Computed properties of Co2SeS (P-6m2)

This crystal was modelled from V2SeS (P-6m2; itself made from VSe by substitution) by replacing V by Ti, then replacing Ti by Co.

The geometry is from PBEsol (VASP, 450 eV cutoff) under symmetry constraints. Values from the machine-learned potential PET-OMat-S and PBE (our DFT code) follow a separate relaxation.

Computing times, on virtual CPUs of a shared Intel Xeon (Granite Rapids) server
Method | k-points | One run
PBEsol (VASP) | 12×12×5 | not given
PBE (our DFT code) | 12×12×5 | 15 s on 1 CPU
HSE03 (our DFT code) | 7×7×3 | 2.3 min on 1 CPU
PET-OMat-S | n/a | under 1 s on 1 CPU
One run is the wall time to compute the 4-atom cell from scratch, at fixed geometry with those k-points, plus any analysis of its bands, orbitals and charges, which differs between methods.

The cell's proportions changed by 35% as it relaxed. The density of states is a broadened average over interpolated bands, and can be 20% or more from the value at the Fermi level itself. The properties listed below are for a state with no moment on Co. The formation energy's elemental references include the S8 molecule. The Fermi velocity is from interpolated bands, which at times puts it 10 to 20% too low.

{"space_group": "P-6m2 (No. 187)", "abc_angstrom": [3.418, 3.418, 5.11], "angles": [90, 90, 120], "sites": [["S", "1f", 0.6667, 0.3333, 0.5], ["Co", "2g", 0, 0, 0.2618], ["Se", "1c", 0.3333, 0.6667, 0]]}

Property | PBEsol | PET-OMat-S | PBE
Formation energy (eV/atom) | −0.297 | −0.197 | −0.177
Volume per atom (Å³) | 12.92 | 13.70 | 13.55
Bulk modulus (GPa) | n/a | 110 | n/a
Density of states at E_F (states/eV per atom) | 0.86 | n/a | 0.93
Shear modulus (GPa) | n/a | 34 | n/a
Debye temperature from elasticity (K) | n/a | 310 | n/a
Highest phonon at Γ (cm⁻¹) | 265 | 234 | 249
Mean Fermi velocity (10⁵ m/s) | 2.8 | n/a | 2.6

It has no band gap in PBEsol, and the states at the Fermi level are mainly Co d.

At 0 K, PBEsol finds no imaginary vibration at the zone centre.